Relaxed structures: Cu4In2SnSb

In Cu4In2SnSb, every Cu atom was replaced by Ni, Pd or Ag. Each began in the structure of Cu4In2SnSb, and the atoms and the lattice relaxed within its symmetry.

Cu4In2SnSb (Pm), relaxed in r2SCAN:
{"group": "Pm", "cell": {"a": 5.224, "b": 4.122, "c": 6.69, "beta": 90.23}, "sites": [["Cu", "1a", 0.1118, 0, 0.0076], ["Cu", "1a", 0.887, 0, 0.5124], ["Cu", "1b", 0.3708, 0.5, 0.0562], ["Cu", "1b", 0.6244, 0.5, 0.5531], ["In", "1a", 0.3803, 0, 0.3576], ["In", "1a", 0.6226, 0, 0.8671], ["Sb", "1b", 0.1425, 0.5, 0.6889], ["Sn", "1b", 0.8606, 0.5, 0.1915]]}

Ni4In2SnSb (Pm), relaxed in PBEsol:
{"group": "Pm", "cell": {"a": 5.253, "b": 3.99, "c": 6.022, "beta": 90.51}, "sites": [["In", "1a", 0.3919, 0, 0.3483], ["In", "1a", 0.6105, 0, 0.856], ["Ni", "1a", 0.0936, 0, 0.9967], ["Ni", "1a", 0.9077, 0, 0.5128], ["Ni", "1b", 0.3917, 0.5, 0.0575], ["Ni", "1b", 0.6005, 0.5, 0.5603], ["Sb", "1b", 0.1313, 0.5, 0.7002], ["Sn", "1b", 0.8729, 0.5, 0.2027]]}

Ni4In2SnSb (Pm), relaxed in HSE06:
{"group": "Pm", "cell": {"a": 5.365, "b": 3.952, "c": 6.041, "beta": 90.34}, "sites": [["In", "1a", 0.3903, 0, 0.3421], ["In", "1a", 0.6123, 0, 0.8491], ["Ni", "1a", 0.0825, 0, 0.0003], ["Ni", "1a", 0.9198, 0, 0.5162], ["Ni", "1b", 0.4001, 0.5, 0.0527], ["Ni", "1b", 0.5889, 0.5, 0.556], ["Sb", "1b", 0.1363, 0.5, 0.7072], ["Sn", "1b", 0.8698, 0.5, 0.2107]]}

Pd4In2SnSb (Pm), relaxed in PBEsol:
{"group": "Pm", "cell": {"a": 6.134, "b": 3.951, "c": 6.217, "beta": 90.08}, "sites": [["In", "1a", 0.3386, 0, 0.6417], ["In", "1a", 0.8438, 0, 0.3534], ["Pd", "1a", 0.0162, 0, 0.9363], ["Pd", "1a", 0.5168, 0, 0.063], ["Pd", "1b", 0.0424, 0.5, 0.5715], ["Pd", "1b", 0.5471, 0.5, 0.433], ["Sb", "1b", 0.7139, 0.5, 0.8422], ["Sn", "1b", 0.2156, 0.5, 0.1589]]}

Pd4In2SnSb (Pm), relaxed in HSE06:
{"group": "Pm", "cell": {"a": 6.177, "b": 3.864, "c": 6.47, "beta": 90.12}, "sites": [["In", "1a", 0.3343, 0, 0.6522], ["In", "1a", 0.8404, 0, 0.3419], ["Pd", "1a", 0.0183, 0, 0.9416], ["Pd", "1a", 0.5205, 0, 0.0563], ["Pd", "1b", 0.0381, 0.5, 0.5659], ["Pd", "1b", 0.5435, 0.5, 0.4398], ["Sb", "1b", 0.719, 0.5, 0.8333], ["Sn", "1b", 0.2203, 0.5, 0.169]]}

Ag4In2SnSb (Pm), unstable to distortion according to a learned potential, relaxed in PBEsol:
{"group": "Pm", "cell": {"a": 5.709, "b": 4.423, "c": 6.727, "beta": 91.79}, "sites": [["Ag", "1a", 0.0999, 0, 0.9879], ["Ag", "1a", 0.9, 0, 0.5183], ["Ag", "1b", 0.397, 0.5, 0.9476], ["Ag", "1b", 0.602, 0.5, 0.4223], ["In", "1a", 0.3908, 0, 0.6367], ["In", "1a", 0.6293, 0, 0.1337], ["Sb", "1b", 0.1209, 0.5, 0.3101], ["Sn", "1b", 0.8601, 0.5, 0.8089]]}

Ag4In2SnSb (Pm), unstable to distortion according to a learned potential, relaxed in HSE06:
{"group": "Pm", "cell": {"a": 5.861, "b": 4.588, "c": 6.619, "beta": 92.98}, "sites": [["Ag", "1a", 0.1027, 0, 0.9773], ["Ag", "1a", 0.898, 0, 0.5211], ["Ag", "1b", 0.3903, 0.5, 0.959], ["Ag", "1b", 0.6071, 0.5, 0.4151], ["In", "1a", 0.395, 0, 0.6253], ["In", "1a", 0.6317, 0, 0.1219], ["Sb", "1b", 0.1212, 0.5, 0.3234], ["Sn", "1b", 0.8539, 0.5, 0.8226]]}

Ni4In2SnSb (Pm), held on the lattice of Cu4In2SnSb, relaxed in r2SCAN:
{"group": "Pm", "cell": {"a": 5.225, "b": 4.122, "c": 6.688, "beta": 90.24}, "sites": [["In", "1a", 0.3846, 0, 0.3434], ["In", "1a", 0.6076, 0, 0.866], ["Ni", "1a", 0.1015, 0, 0.9886], ["Ni", "1a", 0.9015, 0, 0.5565], ["Ni", "1b", 0.3707, 0.5, 0.0618], ["Ni", "1b", 0.612, 0.5, 0.5276], ["Sb", "1b", 0.1495, 0.5, 0.6972], ["Sn", "1b", 0.8725, 0.5, 0.1933]]}

Ni4In2SnSb (Pm), held on the lattice of Cu4In2SnSb, relaxed in PBEsol:
{"group": "Pm", "cell": {"a": 5.216, "b": 4.063, "c": 6.638, "beta": 90.19}, "sites": [["In", "1a", 0.3857, 0, 0.3455], ["In", "1a", 0.6132, 0, 0.8562], ["Ni", "1a", 0.1058, 0, 0.9925], ["Ni", "1a", 0.8988, 0, 0.5269], ["Ni", "1b", 0.3786, 0.5, 0.0588], ["Ni", "1b", 0.6076, 0.5, 0.5492], ["Sb", "1b", 0.1369, 0.5, 0.7009], ["Sn", "1b", 0.8734, 0.5, 0.2046]]}

Ni4In2SnSb (Pm), held on the lattice of Cu4In2SnSb, relaxed in HSE06:
{"group": "Pm", "cell": {"a": 5.269, "b": 4.165, "c": 6.695, "beta": 90.21}, "sites": [["In", "1a", 0.3934, 0, 0.6625], ["In", "1a", 0.6021, 0, 0.1419], ["Ni", "1a", 0.0934, 0, 0.0142], ["Ni", "1a", 0.9119, 0, 0.441], ["Ni", "1b", 0.3745, 0.5, 0.9358], ["Ni", "1b", 0.5998, 0.5, 0.4768], ["Sb", "1b", 0.1465, 0.5, 0.2935], ["Sn", "1b", 0.8784, 0.5, 0.8]]}
